Relaxed structures: Cu3TeS3F

In Cu3TeS3F, every Cu atom was replaced by Li or Ag. Each began in the structure of Cu3TeS3F, and the atoms and the lattice relaxed within its symmetry.

Cu3TeS3F (R3m), relaxed in PBEsol+D3 (GPAW):
{"group": "R3m", "cell": {"a": 7.087, "c": 9.725}, "sites": [["Cu", "9b", 0.0155, 0.5078, 0.6668], ["F", "3a", 0, 0, 0.3568], ["S", "9b", 0.1718, 0.3437, 0.7724], ["Te", "3a", 0, 0, 0.6541]]}

Cu3TeS3F (R3m), relaxed in HSE06 (VASP):
{"group": "R3m", "cell": {"a": 7.205, "c": 10.146}, "sites": [["Cu", "9b", 0.0135, 0.5068, 0.6656], ["F", "3a", 0, 0, 0.3521], ["S", "9b", 0.1694, 0.3388, 0.7714], ["Te", "3a", 0, 0, 0.6653]]}

Cu3TeS3F (R3m), relaxed in sX-LDA (VASP):
{"group": "R3m", "cell": {"a": 7.158, "c": 10.115}, "sites": [["Cu", "9b", 0.0018, 0.5009, 0.6671], ["F", "3a", 0, 0, 0.3504], ["S", "9b", 0.1684, 0.3368, 0.7705], ["Te", "3a", 0, 0, 0.6657]]}

Li3TeS3F (R3m), relaxed in r2SCAN (VASP):
{"group": "R3m", "cell": {"a": 7.261, "c": 10.734}, "sites": [["F", "3a", 0, 0, 0.3444], ["Li", "9b", 0.1889, 0.3778, 0.0008], ["S", "9b", 0.1695, 0.339, 0.7684], ["Te", "3a", 0, 0, 0.6765]]}

Li3TeS3F (R3m), relaxed in HSE06 (VASP):
{"group": "R3m", "cell": {"a": 7.268, "c": 10.857}, "sites": [["F", "3a", 0, 0, 0.3433], ["Li", "9b", 0.1889, 0.3777, 0.0005], ["S", "9b", 0.1687, 0.3373, 0.7684], ["Te", "3a", 0, 0, 0.6788]]}

Ag3TeS3F (R3m), relaxed in PBEsol+D3 (GPAW):
{"group": "R3m", "cell": {"a": 7.531, "c": 10.626}, "sites": [["Ag", "9b", 0.0126, 0.5063, 0.6615], ["F", "3a", 0, 0, 0.3818], ["S", "9b", 0.0101, 0.505, 0.4336], ["Te", "3a", 0, 0, 0.6617]]}

Ag3TeS3F (R3m), relaxed in HSE06 (VASP):
{"group": "R3m", "cell": {"a": 7.669, "c": 11.463}, "sites": [["Ag", "9b", 0.0196, 0.5098, 0.6639], ["F", "3a", 0, 0, 0.3367], ["S", "9b", 0.0167, 0.5084, 0.4398], ["Te", "3a", 0, 0, 0.6808]]}

Ag3TeS3F (R3m), relaxed in sX-LDA (VASP):
{"group": "R3m", "cell": {"a": 7.581, "c": 11.291}, "sites": [["Ag", "9b", 0.0125, 0.5062, 0.6659], ["F", "3a", 0, 0, 0.3306], ["S", "9b", 0.0168, 0.5084, 0.4401], ["Te", "3a", 0, 0, 0.6799]]}
